Relaxed structures: NaCaSbCl6

In NaCaSbCl6, every Ca atom was replaced by Mg or Sr. Each began in the structure of NaCaSbCl6, and the atoms and the lattice relaxed within its symmetry.

NaCaSbCl6 (P312), relaxed in PBEsol (VASP):
{"group": "P312", "cell": {"a": 6.871, "c": 6.08}, "sites": [["Ca", "1d", "1/3", "2/3", 0.5], ["Cl", "6l", 0.3536, 0.0068, 0.7441], ["Na", "1a", 0, 0, 0], ["Sb", "1f", "2/3", "1/3", 0.5]]}

NaCaSbCl6 (P312), relaxed in BLYP (SIESTA):
{"group": "P312", "cell": {"a": 7.05, "c": 6.128}, "sites": [["Ca", "1d", "1/3", "2/3", 0.5], ["Cl", "6l", 0.3521, 0.004, 0.7485], ["Na", "1a", 0, 0, 0], ["Sb", "1f", "2/3", "1/3", 0.5]]}

NaMgSbCl6 (P312), relaxed in r2SCAN (GPAW):
{"group": "P312", "cell": {"a": 6.622, "c": 6.109}, "sites": [["Cl", "6l", 0.0176, 0.3628, 0.7373], ["Mg", "1d", "1/3", "2/3", 0.5], ["Na", "1a", 0, 0, 0], ["Sb", "1f", "2/3", "1/3", 0.5]]}

NaMgSbCl6 (P312), relaxed in HSE06 (VASP):
{"group": "P312", "cell": {"a": 6.639, "c": 6.241}, "sites": [["Cl", "6l", 0.0166, 0.3648, 0.7314], ["Mg", "1d", "1/3", "2/3", 0.5], ["Na", "1a", 0, 0, 0], ["Sb", "1f", "2/3", "1/3", 0.5]]}

NaMgSbCl6 (P312), relaxed in BLYP (SIESTA):
{"group": "P312", "cell": {"a": 6.799, "c": 6.158}, "sites": [["Cl", "6l", 0.0183, 0.3657, 0.741], ["Mg", "1d", "1/3", "2/3", 0.5], ["Na", "1a", 0, 0, 0], ["Sb", "1f", "2/3", "1/3", 0.5]]}

NaSrSbCl6 (P312), relaxed in r2SCAN (GPAW):
{"group": "P312", "cell": {"a": 7.107, "c": 6.059}, "sites": [["Cl", "6l", 0.3548, 0.0233, 0.7478], ["Na", "1a", 0, 0, 0], ["Sb", "1f", "2/3", "1/3", 0.5], ["Sr", "1d", "1/3", "2/3", 0.5]]}

NaSrSbCl6 (P312), relaxed in HSE06 (VASP):
{"group": "P312", "cell": {"a": 7.142, "c": 6.178}, "sites": [["Cl", "6l", 0.3582, 0.0247, 0.7418], ["Na", "1a", 0, 0, 0], ["Sb", "1f", "2/3", "1/3", 0.5], ["Sr", "1d", "1/3", "2/3", 0.5]]}

NaSrSbCl6 (P312), relaxed in BLYP (SIESTA):
{"group": "P312", "cell": {"a": 7.25, "c": 6.08}, "sites": [["Cl", "6l", 0.3544, 0.0192, 0.7522], ["Na", "1a", 0, 0, 0], ["Sb", "1f", "2/3", "1/3", 0.5], ["Sr", "1d", "1/3", "2/3", 0.5]]}

NaSrSbCl6 (P312), held on the lattice of NaCaSbCl6, relaxed in PBEsol (VASP):
{"group": "P312", "cell": {"a": 6.871, "c": 6.08}, "sites": [["Cl", "6l", 0.3527, 0.0216, 0.7524], ["Na", "1a", 0, 0, 0], ["Sb", "1f", "2/3", "1/3", 0.5], ["Sr", "1d", "1/3", "2/3", 0.5]]}

NaSrSbCl6 (P312), held on the lattice of NaCaSbCl6, relaxed in r2SCAN (GPAW):
{"group": "P312", "cell": {"a": 6.904, "c": 6.086}, "sites": [["Cl", "6l", 0.3508, 0.0223, 0.7528], ["Na", "1a", 0, 0, 0], ["Sb", "1f", "2/3", "1/3", 0.5], ["Sr", "1d", "1/3", "2/3", 0.5]]}

NaSrSbCl6 (P312), held on the lattice of NaCaSbCl6, relaxed in HSE06 (VASP):
{"group": "P312", "cell": {"a": 6.941, "c": 6.211}, "sites": [["Cl", "6l", 0.3537, 0.0237, 0.7465], ["Na", "1a", 0, 0, 0], ["Sb", "1f", "2/3", "1/3", 0.5], ["Sr", "1d", "1/3", "2/3", 0.5]]}

NaSrSbCl6 (P312), held on the lattice of NaCaSbCl6, relaxed in BLYP (SIESTA):
{"group": "P312", "cell": {"a": 7.05, "c": 6.128}, "sites": [["Cl", "6l", 0.3512, 0.0184, 0.7563], ["Na", "1a", 0, 0, 0], ["Sb", "1f", "2/3", "1/3", 0.5], ["Sr", "1d", "1/3", "2/3", 0.5]]}
